CaIr2SiP (I4mm)

This crystal was modelled from CaCo2SiP (I4mm) by replacing Co by Ir.

How was it computed?
r2SCAN: meta-GGA DFT (our DFT code), gave the structure
HSE06: hybrid DFT (our DFT code), relaxed for itself

Computing times, on virtual CPUs of a shared AMD EPYC server
Method | k-points | One run
r2SCAN (our DFT code) | 10×10×10 | 70 s on 1 CPU
rSCAN (VASP) | 10×10×10 | not given
HSE06 (our DFT code) | 8×8×8 | 56 s on 4 CPUs
HISS (our DFT code) | 8×8×8 | 56 s on 4 CPUs
One run is the wall time to compute the 5-atom cell from scratch, at fixed geometry with those k-points, plus any analysis of its bands, orbitals and charges, which differs between methods.

The formation energy's elemental references include orthorhombic P. The plasma energy is the unscreened one, from the bands' slopes on the Fermi surface, which was sampled on a fine grid of its own, and not on the k-mesh. It is not the plasmon's energy, which is shifted by transitions between bands. Among metals that have been measured, Drude fits to optical data mostly come within 10% of such values for simple and noble metals. They are up to about 40% lower for transition metals and their compounds, and lower still for strongly correlated ones. The mean over directions is a root mean square. Spin-orbit coupling can matter with Ir: in tests on metals with 5d elements, it lowered the plasma energy by 5% typically and 17% at most. The resistivity is only the part that phonons cause in a perfect, ordered crystal, by the Boltzmann equation with harmonic phonons and no thermal expansion. In tests, half of 74 compounds measured 1.1 to 2 times r2SCAN's value, or 1.2 to 2.1 times PBEsol's, in part from their defects. A quarter measured more, carbides often several times as much, and a few about a third less than was computed. Spin-orbit coupling is left out, and can matter with Ir: in tests with Ta, W, Re, Ir and Pt, leaving it out put the resistivity 4 to 36% low. The mean over directions is the inverse of the mean conductivity, and is near a polycrystal's value. HSE06 tends to make a metal's bands too wide and its moments too large, so a GGA is often nearer to measurement.

Where are the atoms?
data_CaIr2SiP
_symmetry_space_group_name_H-M 'I4mm'
_symmetry_Int_Tables_number 107
_cell_length_a 4.038
_cell_length_b 4.038
_cell_length_c 9.908
_cell_angle_alpha 90
_cell_angle_beta 90
_cell_angle_gamma 90
loop_
_atom_site_label
_atom_site_fract_x
_atom_site_fract_y
_atom_site_fract_z
Si1 0 0 0.6245
P1 0 0 0.3813
Ca1 0 0 0.0013
Ir1 0 0.5 0.2543

What does the calculation predict?
Property | r2SCAN | HSE06
Formation energy (eV/atom) | −0.992 | −1.036
Volume per atom (Å³) | 16.15 | 16.03
Resistivity from phonons at 300 K (mean over directions), in μΩ cm | 17.6 | n/a
Drude plasma energy (mean over directions), in eV | 3.98 | n/a

It has no band gap in r2SCAN. It has none in HSE06 or HISS either.

What is known of its stability?
At 0 K, r2SCAN finds no imaginary vibration in a supercell of 320 atoms.